Monoclinic Sr5N2SeS from first principles

This crystal was modelled from Sr5N2S2 (C2/m) by replacing 50% of the S by Se in an ordered pattern.

The geometry is from r2SCAN (VASP, 520 eV cutoff) under symmetry constraints. Values from the hybrid HSE06 (VASP), PBEsol (VASP) and the machine-learned potential PET-MAD-S 1.6 follow a separate relaxation.

Computing times, on virtual CPUs of a shared Intel Xeon server
Method | k-points | One run
r2SCAN (VASP) | 5×5×4 | not given
PBEsol (VASP) | 5×5×4 | not given
GLLB-SC (GPAW) | 5×5×4 | 16 min on 2 CPUs
DD-r2SCANH (VASP) | 3×3×2 | not given
HSE06 (VASP) | 3×3×2 | not given
PET-MAD-S 1.6 | n/a | under 1 s on 1 CPU
One run is the wall time to compute the 9-atom cell from scratch, at fixed geometry with those k-points, plus any analysis of its bands, orbitals and charges, which differs between methods. One run of DD-r2SCANH (VASP) leaves out the run for its permittivity. Semilocal runs correct the energies, forces and stresses of HSE06 (VASP) for a coarse k-mesh, and a single run's time leaves them out.

The formation energy's elemental references include the S8 molecule. The HSE06 k-mesh is coarse, which can put its gap about 0.05 eV off.

The crystal is monoclinic (Cm). Its primitive cell in extended XYZ format, in Å:
9
Lattice="7.0546 -2.4929 0.0326 7.0546 2.4929 0.0326 -4.6744 0 6.623" pbc="T T T"
N -0.35 0 2.768
N 9.821 0 3.893
Se 5.152 0 0.247
S 4.231 0 6.434
Sr 0.059 0 0.067
Sr -1.787 0 4.83
Sr 11.133 0 1.776
Sr 2.095 0 4.141
Sr 7.384 0 2.597

At 0 K, PBEsol finds no imaginary vibration at the zone centre.

Band gap (eV): r2SCAN gives 1.07, HSE06 gives 1.59, PBEsol gives 0.71
Formation energy (eV/atom): r2SCAN gives −1.402, HSE06 gives −1.230, PBEsol gives −1.236, PET-MAD-S 1.6 gives −1.426
Volume per atom (Å³): r2SCAN gives 25.97, HSE06 gives 25.86, PBEsol gives 25.16, PET-MAD-S 1.6 gives 25.87
Bulk modulus (GPa): r2SCAN gives 49, PBEsol gives 50, PET-MAD-S 1.6 gives 49
Harmonic-mean electron mass (m_e): r2SCAN gives 0.298, PBEsol gives 0.253
Harmonic-mean hole mass (m_e): r2SCAN gives 2.04, PBEsol gives 1.81

In r2SCAN the gap is indirect; the valence edge is mainly N p. GLLB-SC in the program GPAW disagrees on the band gap, giving 2.47 eV.